Relaxed structures: ZrCoGe

In ZrCoGe, a fraction x of the Zr atoms was replaced by Ti. Every composition used one cell of 12 atoms with 4 of these sites, and the atoms and the lattice relaxed.

Zr3TiCo4Ge4 (Pm), relaxed in PBEsol (VASP):
{"group": "Pm", "cell": {"a": 6.416, "b": 3.867, "c": 7.085, "beta": 90.18}, "sites": [["Co", "1a", 0.1382, 0, 0.4301], ["Co", "1a", 0.6407, 0, 0.0722], ["Co", "1b", 0.3585, 0.5, 0.9352], ["Co", "1b", 0.8558, 0.5, 0.5674], ["Ge", "1a", 0.2811, 0, 0.1138], ["Ge", "1a", 0.7642, 0, 0.3909], ["Ge", "1b", 0.2292, 0.5, 0.5972], ["Ge", "1b", 0.7259, 0.5, 0.8959], ["Ti", "1b", 0.4941, 0.5, 0.2968], ["Zr", "1a", 0.0115, 0, 0.802], ["Zr", "1a", 0.5086, 0, 0.6975], ["Zr", "1b", 0.9921, 0.5, 0.2011]]}

ZrTiCo2Ge2 (Pmn21), relaxed in PBEsol (VASP):
{"group": "Pmn2_1", "cell": {"a": 3.835, "b": 6.334, "c": 7.04}, "sites": [["Co", "2a", 0, 0.1116, 0.0654], ["Co", "2a", 0, 0.6065, 0.431], ["Ge", "2a", 0, 0.4876, 0.1096], ["Ge", "2a", 0, 0.9728, 0.3921], ["Ti", "2a", 0, 0.2388, 0.701], ["Zr", "2a", 0, 0.7407, 0.8009]]}

ZrTi3Co4Ge4 (Pm), relaxed in PBEsol (VASP):
{"group": "Pm", "cell": {"a": 6.246, "b": 3.794, "c": 6.991, "beta": 90.21}, "sites": [["Co", "1a", 0.1409, 0, 0.4365], ["Co", "1a", 0.6435, 0, 0.0653], ["Co", "1b", 0.3631, 0.5, 0.9313], ["Co", "1b", 0.8615, 0.5, 0.5696], ["Ge", "1a", 0.2746, 0, 0.1068], ["Ge", "1a", 0.7551, 0, 0.3986], ["Ge", "1b", 0.2365, 0.5, 0.6111], ["Ge", "1b", 0.7321, 0.5, 0.882], ["Ti", "1a", 0.0139, 0, 0.7962], ["Ti", "1a", 0.5099, 0, 0.7033], ["Ti", "1b", 0.4848, 0.5, 0.3014], ["Zr", "1b", 0.984, 0.5, 0.1981]]}

TiCoGe (Pnma), relaxed in PBEsol (VASP):
{"group": "Pnma", "cell": {"a": 6.146, "b": 3.756, "c": 6.945}, "sites": [["Co", "4c", 0.1393, 0.75, 0.5668], ["Ge", "4c", 0.2394, 0.25, 0.3902], ["Ti", "4c", 0.0168, 0.75, 0.2025]]}
